Cubic KMo2O4 from first principles

KMo2O4 was modelled from LiMo2O4 (C2/c) by replacing Li by K.

How was it computed?
We optimised the atoms and lattice with plane-wave PBEsol in VASP, keeping the symmetry. For comparison we relaxed it with the machine-learned potential MACE-MPA-0.

Computing times, on virtual CPUs of a shared server
Method | k-points | One run
PBEsol (VASP) | 7×7×7 | 2.8 min on 4 CPUs
SCAN (VASP) | 7×7×7 | 4.3 min on 8 CPUs
MACE-MPA-0 | n/a | under 1 s on 1 CPU
One run is the wall time to compute the 14-atom cell from scratch, at fixed geometry with those k-points, plus any analysis of its bands, orbitals and charges, which differs between methods.

A machine-learned potential finds that this structure, once disturbed, distorts and gains at least 14 meV per atom. The density of states is a broadened average over interpolated bands, and can be 20% or more from the value at the Fermi level itself. The orbitals' densities at the program's own Fermi level add up to more than the PBEsol density of states. Two such values in three are over 10% too low, and some by half. PBEsol often misses the gap of magnetic compounds like this one. Bulk KMo2O4 was computed with parallel spins. At its relaxed geometry under PBEsol, one antiparallel start ends about 115 meV per magnetic atom lower, so the moment, gap and stability given are not the ground state's.

What does the calculation predict?
Method | Formation energy (eV/atom) | Spin moment per atom (μB) | Volume per atom (Å³) | Density of states within 0.4 eV of E_F (states/eV per atom)
PBEsol | −1.530 | 0.56 | 13.89 | 0.78
MACE-MPA-0 | n/a | n/a | 15.68 | n/a

It has no band gap in PBEsol, and the states at the Fermi level are mainly Mo d. All-electron LDA in the program FLEUR disagrees on the spin moment per atom, giving 0.21 μB. LDA in the program Quantum ESPRESSO disagrees on the spin moment per atom, giving 0.23 μB.

What is known of its stability?
At 0 K, MACE-MPA-0 finds it unstable, with imaginary vibration at the zone centre (down to 132i cm⁻¹).

Where are the atoms?
The crystal is cubic (Fd-3m). Its primitive cell in extended XYZ format, in Å:
14
Lattice="4.5983 -4.5983 -0.0293 4.5983 4.5983 -0.0293 -4.569 0 4.6275" pbc="T T T"
K 3.456 -3.449 1.128
K 1.172 3.449 3.441
O 0.273 -2.053 4.351
O 4.366 0.246 2.026
O 4.354 2.053 0.218
O 2.081 -0.246 4.339
O 0.262 -0.246 2.543
O 2.558 2.053 2.037
O 2.546 0.246 0.229
O 2.07 -2.053 2.532
Mo 2.299 2.299 -0.015
Mo 0.015 -2.299 2.299
Mo 4.598 0 -0.029
Mo 2.314 0 2.284